Relaxed structures: In2Al3N5

One point defect at a time was put into In2Al3N5: N vacancy (next to 2 Al and 2 In); N vacancy (next to 3 Al and 1 In); N vacancy (next to 2 Al). The perfect cell has 30 atoms. Its lattice was held, and the atoms relaxed.

A neutral N vacancy (next to 2 Al and 2 In) in In2Al3N5 (C2), 30-atom cell, relaxed in r2SCAN:
29
Lattice="-5.0852 0 5.1607 5.1218 0 5.1973 -5.1035 6.9394 -0.0183" pbc="T T T"
N -0.601 2.536 1.394
In -4.081 3.662 2.061
N -2.574 0.506 2.568
N -2.549 5.112 2.607
In -6.176 6.017 3.104
In -1.011 3.692 3.153
N 0.618 0.218 3.835
N -4.466 2.522 3.825
Al -3.016 1.373 4.182
Al -3.016 6.016 4.21
N 3.567 0.117 4.841
N -6.634 4.734 4.795
N -1.516 2.382 4.856
Al 0.099 1.448 5.12
Al -5.069 3.675 5.181
Al 0.015 6.004 5.172
N -3.487 0.095 5.538
N 1.613 2.458 5.545
N -3.514 4.725 5.521
Al -7.231 5.898 6.142
Al 3.078 1.386 6.175
Al -2.042 3.714 6.178
N -0.581 4.862 6.553
In -4.21 6.125 7.112
In -3.995 1.378 7.211
N -2.518 2.842 7.77
In -0.993 1.323 8.226
N -4.447 4.899 8.944
Al -3.006 3.732 9.337

A neutral N vacancy (next to 2 Al and 2 In) in In2Al3N5 (C2), 30-atom cell, relaxed in PBEsol:
29
Lattice="-5.0961 0 5.1553 5.1266 0 5.1858 -5.1113 6.9378 -0.0152" pbc="T T T"
N -0.602 2.537 1.394
In -4.084 3.67 2.055
N -2.574 0.503 2.562
N -2.554 5.112 2.608
In -1.018 3.692 3.147
In -6.186 6.016 3.102
N 0.609 0.217 3.832
N -4.476 2.525 3.812
Al -3.023 1.376 4.176
Al -3.028 6.017 4.208
N 3.574 0.118 4.815
N -1.53 2.391 4.848
N -6.645 4.734 4.79
Al 0.086 1.457 5.112
Al -5.084 3.678 5.175
Al 0.013 6 5.161
N -3.504 0.1 5.532
N 1.611 2.458 5.537
N -3.536 4.739 5.535
Al -7.253 5.9 6.131
Al 3.081 1.388 6.158
Al -2.052 3.713 6.172
N -0.588 4.86 6.545
In -4.21 6.128 7.125
In -4.019 1.376 7.205
N -2.508 2.804 7.758
In -0.976 1.309 8.208
N -4.453 4.888 8.927
Al -3.009 3.719 9.32

A neutral N vacancy (next to 3 Al and 1 In) in In2Al3N5 (C2), 30-atom cell, relaxed in r2SCAN:
29
Lattice="-5.0852 0 5.1607 5.1218 0 5.1973 -5.1035 6.9394 -0.0183" pbc="T T T"
N -0.587 2.519 1.362
In -4.056 3.718 2.002
N -2.544 0.532 2.607
N -2.515 5.113 2.61
In -0.947 3.677 3.126
In -6.137 6.031 3.159
N 0.649 0.25 3.767
N -4.495 2.572 3.777
Al -2.984 1.551 4.09
Al -3.053 6.015 4.184
N 3.52 0.121 4.843
N -1.519 2.446 4.823
N -6.662 4.735 4.818
Al 0.043 1.375 5.147
Al -5.085 3.683 5.175
Al -0.141 5.941 5.216
N -3.539 4.74 5.534
N 1.58 2.426 5.551
Al 3.062 1.409 6.185
Al -2.086 3.683 6.185
Al -7.023 5.94 6.22
N -0.578 0.246 6.538
N -0.656 4.839 6.603
In -3.977 1.193 6.97
In -4.011 6.022 7.221
N -2.595 2.784 7.752
In -1.05 1.393 8.312
N -4.418 4.927 9.043
Al -3.014 3.687 9.364

A neutral N vacancy (next to 3 Al and 1 In) in In2Al3N5 (C2), 30-atom cell, relaxed in PBEsol:
29
Lattice="-5.0961 0 5.1553 5.1266 0 5.1858 -5.1113 6.9378 -0.0152" pbc="T T T"
N -0.586 2.519 1.368
In -4.062 3.714 2.004
N -2.551 0.52 2.606
N -2.524 5.107 2.604
In -0.958 3.681 3.123
In -6.147 6.028 3.156
N 0.647 0.251 3.754
N -4.506 2.568 3.773
Al -2.996 1.536 4.098
Al -3.058 6.014 4.179
N 3.527 0.125 4.831
N -1.524 2.446 4.814
N -6.675 4.734 4.808
Al 0.039 1.378 5.138
Al -5.096 3.685 5.171
Al -0.129 5.95 5.206
N 1.579 2.426 5.545
N -3.546 4.741 5.529
Al 3.063 1.408 6.176
Al -2.089 3.684 6.175
Al -7.051 5.948 6.205
N -0.583 0.248 6.529
N -0.651 4.84 6.595
In -3.988 1.203 6.97
In -4.026 6.021 7.209
N -2.601 2.776 7.739
In -1.054 1.393 8.299
N -4.432 4.924 9.021
Al -3.025 3.684 9.349
